Relaxed structures: Ni4AuCuSn2

Biaxial strain was applied to Ni4AuCuSn2 in the (0001) plane. Positive strain is tensile. Indices refer to the conventional cell of the ordered crystal (R-3m). On the cubic axes of the simpler crystal in which Cu and Au aren't told apart, (0001) is of the type {111}. The atoms and the rest of the lattice relaxed, so that the only stress is the imposed one.

Ni4AuCuSn2 (R-3m), relaxed in PBE (SIESTA):
{"group": "R-3m", "cell": {"a": 4.323, "c": 21.35}, "sites": [["Au", "3b", 0, 0, 0.5], ["Cu", "3a", 0, 0, 0], ["Ni", "6c", 0, 0, 0.1198], ["Ni", "6c", 0, 0, 0.3725], ["Sn", "6c", 0, 0, 0.2514]]}

Ni4AuCuSn2 (R-3m), +1.5% biaxial strain in the (0001) plane, relaxed in PBEsol (VASP):
{"group": "R-3m", "cell": {"a": 4.3, "c": 20.676}, "sites": [["Au", "3b", 0, 0, 0.5], ["Cu", "3a", 0, 0, 0], ["Ni", "6c", 0, 0, 0.1206], ["Ni", "6c", 0, 0, 0.3725], ["Sn", "6c", 0, 0, 0.2509]]}

Ni4AuCuSn2 (R-3m), +1.5% biaxial strain in the (0001) plane, relaxed in PBE (SIESTA):
{"group": "R-3m", "cell": {"a": 4.388, "c": 21.122}, "sites": [["Au", "3b", 0, 0, 0.5], ["Cu", "3a", 0, 0, 0], ["Ni", "6c", 0, 0, 0.1207], ["Ni", "6c", 0, 0, 0.3727], ["Sn", "6c", 0, 0, 0.2511]]}

Ni4AuCuSn2 (R-3m), +3% biaxial strain in the (0001) plane, relaxed in PBEsol (VASP):
{"group": "R-3m", "cell": {"a": 4.364, "c": 20.485}, "sites": [["Au", "3b", 0, 0, 0.5], ["Cu", "3a", 0, 0, 0], ["Ni", "6c", 0, 0, 0.1213], ["Ni", "6c", 0, 0, 0.3726], ["Sn", "6c", 0, 0, 0.2506]]}

Ni4AuCuSn2 (R-3m), +3% biaxial strain in the (0001) plane, relaxed in PBE (SIESTA):
{"group": "R-3m", "cell": {"a": 4.453, "c": 20.932}, "sites": [["Au", "3b", 0, 0, 0.5], ["Cu", "3a", 0, 0, 0], ["Ni", "6c", 0, 0, 0.1211], ["Ni", "6c", 0, 0, 0.373], ["Sn", "6c", 0, 0, 0.2509]]}

Ni4AuCuSn2 (R-3m), +4.5% biaxial strain in the (0001) plane, relaxed in PBEsol (VASP):
{"group": "R-3m", "cell": {"a": 4.427, "c": 20.326}, "sites": [["Au", "3b", 0, 0, 0.5], ["Cu", "3a", 0, 0, 0], ["Ni", "6c", 0, 0, 0.1218], ["Ni", "6c", 0, 0, 0.3726], ["Sn", "6c", 0, 0, 0.2503]]}

Ni4AuCuSn2 (R-3m), +4.5% biaxial strain in the (0001) plane, relaxed in PBE (SIESTA):
{"group": "R-3m", "cell": {"a": 4.518, "c": 20.764}, "sites": [["Au", "3b", 0, 0, 0.5], ["Cu", "3a", 0, 0, 0], ["Ni", "6c", 0, 0, 0.1218], ["Ni", "6c", 0, 0, 0.3731], ["Sn", "6c", 0, 0, 0.2507]]}

Ni4AuCuSn2 (R-3m), +4.5% biaxial strain in the (0001) plane, other dimensions held, relaxed in PBEsol (VASP):
{"group": "R-3m", "cell": {"a": 4.427, "c": 20.909}, "sites": [["Au", "3b", 0, 0, 0.5], ["Cu", "3a", 0, 0, 0], ["Ni", "6c", 0, 0, 0.1214], ["Ni", "6c", 0, 0, 0.3728], ["Sn", "6c", 0, 0, 0.2509]]}

Ni4AuCuSn2 (R-3m), +4.5% biaxial strain in the (0001) plane, other dimensions held, relaxed in PBE (SIESTA):
{"group": "R-3m", "cell": {"a": 4.518, "c": 21.35}, "sites": [["Au", "3b", 0, 0, 0.5], ["Cu", "3a", 0, 0, 0], ["Ni", "6c", 0, 0, 0.1213], ["Ni", "6c", 0, 0, 0.3732], ["Sn", "6c", 0, 0, 0.2513]]}
